Relaxed structures: Sb2S3

Sheets with different numbers of (0001) layers were taken from layered Sb2S3, stacked as in the bulk. Each sheet stands free in vacuum, and its atoms and in-plane lattice relaxed.

A sheet of Sb2S3 (R-3m), 1 layer, relaxed in PBE+D3(BJ) (GPAW):
5
Lattice="3.8654 0 0 -1.9327 3.3475 0 0 0 19.4701" pbc="T T F"
S 0 2.232 6.48
Sb 1.933 1.116 7.928
S 0 0 9.735
Sb 0 2.232 11.542
S 1.933 1.116 12.99

A sheet of Sb2S3 (R-3m), 2 layers, relaxed in PBE+D3(BJ) (GPAW):
10
Lattice="3.8695 0 0 -1.9347 3.3511 0 0 0 28.5252" pbc="T T F"
S 0 2.234 6.466
Sb 1.935 1.117 7.91
S 0 0 9.715
Sb 0 2.234 11.515
S 1.935 1.117 12.962
S 0 0 15.563
Sb 0 2.234 17.01
S 1.935 1.117 18.81
Sb 0 0 20.616
S 0 2.234 22.059
